Relaxed structures: Fe3PdC

In Fe3PdC, every Fe atom was replaced by Mn, Co or Ni. Each began in the structure of Fe3PdC, and the atoms and the lattice relaxed within its symmetry.

Fe3PdC (Pm-3m), spin-polarized, relaxed in N12 (VASP):
{"group": "Pm-3m", "cell": {"a": 3.77}, "sites": [["C", "1b", 0.5, 0.5, 0.5], ["Fe", "3c", 0, 0.5, 0.5], ["Pd", "1a", 0, 0, 0]]}

Fe3PdC (Pm-3m), spin-polarized, relaxed in rSCAN (VASP):
{"group": "Pm-3m", "cell": {"a": 3.863}, "sites": [["C", "1b", 0.5, 0.5, 0.5], ["Fe", "3c", 0, 0.5, 0.5], ["Pd", "1a", 0, 0, 0]]}

Fe3PdC (Pm-3m), spin-polarized, relaxed in HSE06 (our DFT code):
{"group": "Pm-3m", "cell": {"a": 3.931}, "sites": [["C", "1b", 0.5, 0.5, 0.5], ["Fe", "3c", 0, 0.5, 0.5], ["Pd", "1a", 0, 0, 0]]}

Fe3PdC (Pm-3m), spin-polarized, relaxed in HISS (our DFT code):
{"group": "Pm-3m", "cell": {"a": 3.926}, "sites": [["C", "1b", 0.5, 0.5, 0.5], ["Fe", "3c", 0, 0.5, 0.5], ["Pd", "1a", 0, 0, 0]]}

Mn3PdC (Pm-3m), spin-polarized, not the ground state, relaxed in r2SCAN (our DFT code):
{"group": "Pm-3m", "cell": {"a": 4.031}, "sites": [["C", "1b", 0.5, 0.5, 0.5], ["Mn", "3c", 0, 0.5, 0.5], ["Pd", "1a", 0, 0, 0]]}

Mn3PdC (Pm-3m), spin-polarized, not the ground state, relaxed in PBEsol (our DFT code):
{"group": "Pm-3m", "cell": {"a": 3.866}, "sites": [["C", "1b", 0.5, 0.5, 0.5], ["Mn", "3c", 0, 0.5, 0.5], ["Pd", "1a", 0, 0, 0]]}

Mn3PdC (Pm-3m), spin-polarized, not the ground state, relaxed in N12 (VASP):
{"group": "Pm-3m", "cell": {"a": 3.852}, "sites": [["C", "1b", 0.5, 0.5, 0.5], ["Mn", "3c", 0, 0.5, 0.5], ["Pd", "1a", 0, 0, 0]]}

Mn3PdC (Pm-3m), spin-polarized, not the ground state, relaxed in LDA (GPAW) (doubtful):
{"group": "Pm-3m", "cell": {"a": 3.717}, "sites": [["C", "1b", 0.5, 0.5, 0.5], ["Mn", "3c", 0, 0.5, 0.5], ["Pd", "1a", 0, 0, 0]]}

Mn3PdC (Pm-3m), spin-polarized, not the ground state, relaxed in rSCAN (VASP):
{"group": "Pm-3m", "cell": {"a": 4.025}, "sites": [["C", "1b", 0.5, 0.5, 0.5], ["Mn", "3c", 0, 0.5, 0.5], ["Pd", "1a", 0, 0, 0]]}

Mn3PdC (Pm-3m), spin-polarized, not the ground state, relaxed in HSE06 (our DFT code):
{"group": "Pm-3m", "cell": {"a": 4.113}, "sites": [["C", "1b", 0.5, 0.5, 0.5], ["Mn", "3c", 0, 0.5, 0.5], ["Pd", "1a", 0, 0, 0]]}

Mn3PdC (Pm-3m), spin-polarized, not the ground state, relaxed in HISS (our DFT code):
{"group": "Pm-3m", "cell": {"a": 4.137}, "sites": [["C", "1b", 0.5, 0.5, 0.5], ["Mn", "3c", 0, 0.5, 0.5], ["Pd", "1a", 0, 0, 0]]}

Co3PdC (Pm-3m), spin-polarized, relaxed in r2SCAN (our DFT code):
{"group": "Pm-3m", "cell": {"a": 3.804}, "sites": [["C", "1b", 0.5, 0.5, 0.5], ["Co", "3c", 0, 0.5, 0.5], ["Pd", "1a", 0, 0, 0]]}

Co3PdC (Pm-3m), spin-polarized, relaxed in PBEsol (our DFT code):
{"group": "Pm-3m", "cell": {"a": 3.737}, "sites": [["C", "1b", 0.5, 0.5, 0.5], ["Co", "3c", 0, 0.5, 0.5], ["Pd", "1a", 0, 0, 0]]}

Co3PdC (Pm-3m), spin-polarized, relaxed in N12 (VASP):
{"group": "Pm-3m", "cell": {"a": 3.729}, "sites": [["C", "1b", 0.5, 0.5, 0.5], ["Co", "3c", 0, 0.5, 0.5], ["Pd", "1a", 0, 0, 0]]}

Co3PdC (Pm-3m), spin-polarized, relaxed in LDA (GPAW):
{"group": "Pm-3m", "cell": {"a": 3.708}, "sites": [["C", "1b", 0.5, 0.5, 0.5], ["Co", "3c", 0, 0.5, 0.5], ["Pd", "1a", 0, 0, 0]]}

Co3PdC (Pm-3m), spin-polarized, relaxed in rSCAN (VASP):
{"group": "Pm-3m", "cell": {"a": 3.801}, "sites": [["C", "1b", 0.5, 0.5, 0.5], ["Co", "3c", 0, 0.5, 0.5], ["Pd", "1a", 0, 0, 0]]}

Co3PdC (Pm-3m), spin-polarized, relaxed in HSE06 (our DFT code):
{"group": "Pm-3m", "cell": {"a": 3.849}, "sites": [["C", "1b", 0.5, 0.5, 0.5], ["Co", "3c", 0, 0.5, 0.5], ["Pd", "1a", 0, 0, 0]]}

Co3PdC (Pm-3m), spin-polarized, relaxed in HISS (our DFT code):
{"group": "Pm-3m", "cell": {"a": 3.875}, "sites": [["C", "1b", 0.5, 0.5, 0.5], ["Co", "3c", 0, 0.5, 0.5], ["Pd", "1a", 0, 0, 0]]}

Ni3PdC (Pm-3m), relaxed in r2SCAN (our DFT code):
{"group": "Pm-3m", "cell": {"a": 3.768}, "sites": [["C", "1b", 0.5, 0.5, 0.5], ["Ni", "3c", 0, 0.5, 0.5], ["Pd", "1a", 0, 0, 0]]}

Ni3PdC (Pm-3m), relaxed in PBEsol (our DFT code):
{"group": "Pm-3m", "cell": {"a": 3.751}, "sites": [["C", "1b", 0.5, 0.5, 0.5], ["Ni", "3c", 0, 0.5, 0.5], ["Pd", "1a", 0, 0, 0]]}

Ni3PdC (Pm-3m), relaxed in N12 (VASP):
{"group": "Pm-3m", "cell": {"a": 3.75}, "sites": [["C", "1b", 0.5, 0.5, 0.5], ["Ni", "3c", 0, 0.5, 0.5], ["Pd", "1a", 0, 0, 0]]}

Ni3PdC (Pm-3m), relaxed in LDA (GPAW):
{"group": "Pm-3m", "cell": {"a": 3.716}, "sites": [["C", "1b", 0.5, 0.5, 0.5], ["Ni", "3c", 0, 0.5, 0.5], ["Pd", "1a", 0, 0, 0]]}

Ni3PdC (Pm-3m), relaxed in rSCAN (VASP):
{"group": "Pm-3m", "cell": {"a": 3.767}, "sites": [["C", "1b", 0.5, 0.5, 0.5], ["Ni", "3c", 0, 0.5, 0.5], ["Pd", "1a", 0, 0, 0]]}

Ni3PdC (Pm-3m), relaxed in HSE06 (our DFT code):
{"group": "Pm-3m", "cell": {"a": 3.761}, "sites": [["C", "1b", 0.5, 0.5, 0.5], ["Ni", "3c", 0, 0.5, 0.5], ["Pd", "1a", 0, 0, 0]]}

Ni3PdC (Pm-3m), relaxed in HISS (our DFT code):
{"group": "Pm-3m", "cell": {"a": 3.746}, "sites": [["C", "1b", 0.5, 0.5, 0.5], ["Ni", "3c", 0, 0.5, 0.5], ["Pd", "1a", 0, 0, 0]]}
